Crystal record: Sc2Fe7P4 (Pmn21)

The starting structure is that of Pr2Ni7P4 (Pmn21), with Ni replaced by Fe, and Pr replaced by Sc.

VASP relaxed the atoms and the lattice in PBE, with PBE PAW potentials (P, Sc_sv, Fe_pv), a 520 eV cutoff, Gaussian smearing of 0.1 eV and 7×3×3 k-points along the computed cell's own vectors. The spins are collinear and spin–orbit coupling is left out, so no moment has an orbital part. An atom's moment is the part within a sphere round it, so the atoms' moments needn't add up to the cell's. In a test, such moments on V to Ni lay typically 0.2 to 0.4 μB from measured ordered moments. In a test, a search of spin orders like the one below ended with antiparallel spins for three in four known antiferromagnets, and with parallel ones for seven in eight ferromagnets.

Computing times, on virtual CPUs of a shared server
Method | k-points | Work | Runs | Total CPU time
PBE (VASP) | 7×3×3 | 1 cell of 26 atoms, relaxed | 6 | 13 h
A total includes any relaxation, mostly from another method's geometry, and further runs for band edges, spin states, other properties or references, whose cells and meshes can differ.

The PBE formation energy is against the pure elements, each relaxed by the same method, and has no fitted corrections. In a test on known compounds, such values lay typically 0.05 eV per atom from measured enthalpies, and over 0.18 in one case of ten. It doesn't show whether the crystal is stable against other compounds.

The crystal is orthorhombic (Pmn21). Its 26-atom cell in POSCAR format:
Sc2Fe7P4
1.0
3.6436 0 0
0 9.0941 0
0 0 9.815
P Sc Fe
8 4 14
Direct
0 0.5135 0.7255
0.5 0.4865 0.2255
0 0.8171 0.2835
0.5 0.1829 0.7835
0 0.1322 0.0955
0.5 0.8678 0.5955
0 0.1882 0.4592
0.5 0.8118 0.9592
0 0.5708 0.0047
0.5 0.4292 0.5047
0 0.9536 0.7823
0.5 0.0464 0.2823
0 0.5806 0.3213
0.5 0.4194 0.8213
0 0.3176 0.2546
0.5 0.6824 0.7546
0 0.2623 0.914
0.5 0.7377 0.414
0 0.8927 0.0736
0.5 0.1073 0.5736
0 0.9393 0.4758
0.5 0.0607 0.9758
0 0.2775 0.6726
0.5 0.7225 0.1726
0 0.6897 0.5685
0.5 0.3103 0.0685

Spin moments in μB, in the same order of atoms:
PBE: −0.03 −0.03 −0.01 −0.01 −0.02 −0.02 −0.01 −0.01 −0.08 −0.08 −0.05 −0.05 0.76 0.76 1.80 1.80 0.78 0.78 −0.16 −0.16 0.19 0.19 −0.01 −0.01 1.90 1.90

Net spin moment of the 26-atom cell: PBE gives 9.88 μB
Formation energy: PBE gives −0.731 eV/atom
Volume: PBE gives 12.51 Å³ per atom

In PBE the state given has antiparallel spins that don't cancel, and no gap or one of under 0.1 eV. Its spins started with sizes of 3 μB on Fe. The crystal was first relaxed from a start with parallel spins, and two other patterns of signs were then tried at that geometry. The first state is the one given. The nearest other had antiparallel spins that cancel, and lay 2 meV per atom of Fe above it. So small a difference leaves the true order open. The relaxation kept the symmetry of the atoms and their starting spins. Any distortions of under 0.02 Å were then averaged out.